Relaxed structures: MgHfPtPd

In MgHfPtPd, every Mg atom was replaced by Al, Sc or Zn. Each began in the structure of MgHfPtPd, and the atoms and the lattice relaxed within its symmetry.

MgHfPtPd (F-43m), relaxed in r2SCAN+D3(BJ)-ATM:
{"group": "F-43m", "cell": {"a": 6.454}, "sites": [["Hf", "4b", 0, 0, 0.5], ["Mg", "4a", 0, 0, 0], ["Pd", "4c", 0.25, 0.25, 0.25], ["Pt", "4d", 0.25, 0.25, 0.75]]}

AlHfPtPd (F-43m), unstable to distortion according to a learned potential, relaxed in r2SCAN+D3(BJ)-ATM:
{"group": "F-43m", "cell": {"a": 6.381}, "sites": [["Al", "4a", 0, 0, 0], ["Hf", "4b", 0, 0, 0.5], ["Pd", "4c", 0.25, 0.25, 0.25], ["Pt", "4d", 0.25, 0.25, 0.75]]}

ScHfPtPd (F-43m), relaxed in r2SCAN+D3(BJ)-ATM:
{"group": "F-43m", "cell": {"a": 6.58}, "sites": [["Hf", "4b", 0, 0, 0.5], ["Pd", "4c", 0.25, 0.25, 0.25], ["Pt", "4d", 0.25, 0.25, 0.75], ["Sc", "4a", 0, 0, 0]]}

ZnHfPtPd (F-43m), relaxed in PBEsol:
{"group": "F-43m", "cell": {"a": 6.331}, "sites": [["Hf", "4b", 0, 0, 0.5], ["Pd", "4c", 0.25, 0.25, 0.25], ["Pt", "4d", 0.25, 0.25, 0.75], ["Zn", "4a", 0, 0, 0]]}

ZnHfPtPd (F-43m), relaxed in r2SCAN+D3(BJ)-ATM:
{"group": "F-43m", "cell": {"a": 6.349}, "sites": [["Hf", "4b", 0, 0, 0.5], ["Pd", "4c", 0.25, 0.25, 0.25], ["Pt", "4d", 0.25, 0.25, 0.75], ["Zn", "4a", 0, 0, 0]]}

ZnHfPtPd (F-43m), held on the lattice of MgHfPtPd, relaxed in r2SCAN:
{"group": "F-43m", "cell": {"a": 6.472}, "sites": [["Hf", "4b", 0, 0, 0.5], ["Pd", "4c", 0.25, 0.25, 0.25], ["Pt", "4d", 0.25, 0.25, 0.75], ["Zn", "4a", 0, 0, 0]]}

ZnHfPtPd (F-43m), held on the lattice of MgHfPtPd, relaxed in PBEsol:
{"group": "F-43m", "cell": {"a": 6.44}, "sites": [["Hf", "4b", 0, 0, 0.5], ["Pd", "4c", 0.25, 0.25, 0.25], ["Pt", "4d", 0.25, 0.25, 0.75], ["Zn", "4a", 0, 0, 0]]}

ZnHfPtPd (F-43m), held on the lattice of MgHfPtPd, relaxed in r2SCAN+D3(BJ)-ATM:
{"group": "F-43m", "cell": {"a": 6.454}, "sites": [["Hf", "4b", 0, 0, 0.5], ["Pd", "4c", 0.25, 0.25, 0.25], ["Pt", "4d", 0.25, 0.25, 0.75], ["Zn", "4a", 0, 0, 0]]}
